Crystal record: Lu2SbTe (Fd-3m)

This crystal was derived from Y2SbTe (R-3m) by rearranging the Sb and Te atoms into a pattern of space group Fd-3m, then replacing Y by Lu.

We optimised the atoms and lattice with plane-wave PBEsol in VASP, keeping the symmetry. For comparison we relaxed it with the machine-learned potential PET-MAD-S 1.6.

Computing times, on virtual CPUs of a shared AMD EPYC server
Method | k-points | One run
PBEsol (VASP) | 5×5×5 | 2.1 min on 16 CPUs
r2SCAN (VASP) | 5×5×5 | 4.1 min on 16 CPUs
SCAN+rVV10 (VASP) | 5×5×5 | 6.2 min on 16 CPUs
PET-MAD-S 1.6 | n/a | under 1 s on 1 CPU
One run is the wall time to compute the 16-atom cell from scratch, at fixed geometry with those k-points, plus any analysis of its bands, orbitals and charges, which differs between methods.

The density of states is a broadened average over interpolated bands, and can be 20% or more from the value at the Fermi level itself.

The crystal is cubic, Fd-3m (No. 227, origin choice 1), with a = 11.978 Å. Its sites are Lu 32e (0.1214, 0.1214, 0.3786); Sb 16d (0.1250, 0.1250, 0.6250); Te 16c (0.1250, 0.1250, 0.1250).

Method | Formation energy (eV/atom) | Volume per atom (Å³) | Bulk modulus (GPa) | Density of states within 0.4 eV of E_F (states/eV per atom)
PBEsol | −1.112 | 26.85 | n/a | 0.37
PET-MAD-S 1.6 | −1.327 | 27.26 | 67 | n/a

It has no band gap in PBEsol, and the states at the Fermi level are mainly Lu d.

At 0 K, PET-MAD-S 1.6 finds no imaginary vibration at the zone centre.